Relaxed structures: SrLaGe4

Films of SrLaGe4 with (11-20) faces were cut to different thicknesses. Each has the bulk's composition, and bare surfaces. The in-plane lattice was held at the bulk's, and all atoms relaxed.

SrLaGe4 (P6/mmm), relaxed in LDA (GPAW):
{"group": "P6/mmm", "cell": {"a": 4.37, "c": 8.495}, "sites": [["Ge", "4h", "1/3", "2/3", 0.2556], ["La", "1b", 0, 0, 0.5], ["Sr", "1a", 0, 0, 0]]}

The (11-20) surface of SrLaGe4 (P6/mmm), 4.4 Å film, relaxed in LDA (GPAW):
12
Lattice="8.4947 0 0 0 7.5694 0 0 0 15.1849" pbc="T T F"
La 4.247 3.785 6.412
Ge 2.468 1.254 6.482
Ge 6.027 1.254 6.482
Ge 2.468 6.316 6.482
Ge 6.027 6.316 6.482
Sr 0 3.785 6.834
Sr 0 0 8.351
Ge 2.468 2.531 8.703
Ge 6.027 2.531 8.703
Ge 2.468 5.038 8.703
Ge 6.027 5.038 8.703
La 4.247 0 8.773

The (11-20) surface of SrLaGe4 (P6/mmm), 6.6 Å film, relaxed in LDA (GPAW):
18
Lattice="8.4947 0 0 0 7.5694 0 0 0 17.3698" pbc="T T F"
Ge 2.309 1.292 6.465
Ge 6.186 1.292 6.465
Sr 0 3.785 6.545
Ge 2.309 6.277 6.465
Ge 6.186 6.277 6.465
La 4.247 3.785 6.641
Sr 0 0 8.685
La 4.247 0 8.685
Ge 2.211 2.446 8.685
Ge 6.283 2.446 8.685
Ge 2.211 5.123 8.685
Ge 6.283 5.123 8.685
La 4.247 3.785 10.729
Sr 0 3.785 10.825
Ge 2.309 1.292 10.905
Ge 6.186 1.292 10.905
Ge 2.309 6.277 10.905
Ge 6.186 6.277 10.905

The (11-20) surface of SrLaGe4 (P6/mmm), 8.7 Å film, relaxed in LDA (GPAW):
24
Lattice="8.4947 0 0 0 7.5694 0 0 0 19.5547" pbc="T T F"
Ge 2.334 1.268 6.51
Ge 6.161 1.268 6.51
Ge 2.334 6.301 6.51
Ge 6.161 6.301 6.51
Sr 0 3.785 6.64
La 4.247 3.785 6.735
Sr 0 0 8.663
Ge 2.153 2.475 8.683
Ge 6.341 2.475 8.683
Ge 2.153 5.094 8.683
Ge 6.341 5.094 8.683
La 4.247 0 8.76
La 4.247 3.785 10.795
Ge 2.153 1.309 10.872
Ge 6.341 1.309 10.872
Sr 0 3.785 10.892
Ge 2.153 6.26 10.872
Ge 6.341 6.26 10.872
La 4.247 0 12.82
Sr 0 0 12.915
Ge 2.334 2.516 13.045
Ge 6.161 2.516 13.045
Ge 2.334 5.053 13.045
Ge 6.161 5.053 13.045
